InAl2Ga2Sb3As2 (Cm)

This crystal was modelled from InAl4P3As2 (Imm2; itself made from AlP by substitution) by replacing 50% of the Al by Ga in an ordered pattern, then replacing P by Sb.

VASP relaxed the cell in r2SCAN, with PBE PAW potentials (Al, Ga_d, As, In_d, Sb), a 520 eV cutoff, Gaussian smearing of 0.1 eV. That geometry also served for the hybrid HSE06 (VASP). A copy was also relaxed with PBEsol (VASP).

Computing times, on virtual CPUs of a shared Intel Xeon server
Method | k-points | One run
r2SCAN (VASP) | 8×8×8 | 5 min on 16 CPUs
PBEsol (VASP) | 8×8×8 | 3.3 min on 12 CPUs
OFR2 (VASP) | 8×8×8 | 8.1 min on 8 CPUs
HSE06 (VASP) | 4×4×4 | 50 min on 16 CPUs
One run is the wall time to compute the 10-atom cell from scratch, at fixed geometry with those k-points, plus any analysis of its bands, orbitals and charges, which differs between methods.

Spin-orbit coupling is left out of the properties listed below, though the crystal holds Sb. The density of states is a broadened average over interpolated bands, and can be 20% or more from the value at the Fermi level itself.

data_InAl2Ga2Sb3As2
_symmetry_space_group_name_H-M 'Cm'
_symmetry_Int_Tables_number 8
_cell_length_a 22.292
_cell_length_b 4.269
_cell_length_c 6.006
_cell_angle_alpha 90
_cell_angle_beta 105.62
_cell_angle_gamma 90
loop_
_atom_site_label
_atom_site_fract_x
_atom_site_fract_y
_atom_site_fract_z
Ga1 0.6094 0 0.596
Al1 0.2088 0 0.2284
Ga2 0.7913 0 0.8086
Al2 0.3904 0 0.3749
Sb1 0.1115 0 0.8547
Sb2 0.8883 0 0.6326
Sb3 0.5005 0 0.277
As1 0.7034 0 0.45
As2 0.2962 0 0.0438
In1 0.0001 0 0.9841

Method | Band gap (eV) | Formation energy (eV/atom) | Volume per atom (Å³) | Density of states at E_F (states/eV per atom)
r2SCAN | 0.33 | −0.317 | 27.52 | n/a
HSE06 | 0.64 | n/a | n/a | n/a
PBEsol | 0.00 | −0.172 | 27.32 | 0.01

In r2SCAN the gap is nearly direct; the valence edge is mainly Sb p.

At 0 K, the machine-learned potential SevenNet-l3i5 finds no imaginary vibration in a supercell of 80 atoms.